Computed properties of V4C2AsCl (P-6m2)

This crystal was modelled from Co4C2AsCl (P-6m2; itself made from Ti2CS by substitution) by replacing Co by V.

How was it computed?
r2SCAN: meta-GGA DFT (VASP), gave the structure
PBEsol: plane-wave DFT (Quantum ESPRESSO), relaxed for itself
SevenNet-0: machine-learned potential, relaxed for itself

Computing times, on virtual CPUs of a shared Intel Xeon server
Method | k-points | One run
r2SCAN (VASP) | 15×15×4 | not given
r2SCAN (GPAW) | 15×15×4 | 2.8 min on 8 CPUs
PBEsol (Quantum ESPRESSO) | 15×15×4 | not given
LAK (VASP) | 15×15×4 | not given
SevenNet-0 | n/a | under 1 s on 1 CPU
One run is the wall time to compute the 8-atom cell from scratch, at fixed geometry with those k-points, plus any analysis of its bands, orbitals and charges, which differs between methods.

The formation energy's elemental references include diamond-cubic C. The density of states is a broadened average over interpolated bands, and can be 20% or more from the value at the Fermi level itself.

Where are the atoms?
The crystal is hexagonal (P-6m2). Its primitive cell in JSON:
{"lattice_angstrom": [[3.116, 0.0, 0.0], [-1.558, 2.6985, 0.0], [0.0, 0.0, 11.4949]], "species": ["C", "C", "Cl", "V", "V", "V", "V", "As"], "fractional": [[0.0, 0.0, 0.2527], [0.0, 0.0, 0.7473], [0.6667, 0.3333, 0.0], [0.3333, 0.6667, 0.1737], [0.6667, 0.3333, 0.6536], [0.6667, 0.3333, 0.3464], [0.3333, 0.6667, 0.8263], [0.3333, 0.6667, 0.5]]}

What is known of its stability?
At 0 K, SevenNet-0 finds it unstable, with imaginary vibration at the zone centre (down to 60i cm⁻¹).

What does the calculation predict?
Property | r2SCAN | PBEsol | SevenNet-0
Formation energy (eV/atom) | −0.640 | −0.609 | −0.470
Volume per atom (Å³) | 12.08 | 11.67 | 12.57
Density of states at E_F (states/eV per atom) | 0.86 | 0.84 | n/a

It has no band gap in r2SCAN, and the states at the Fermi level are mainly V d.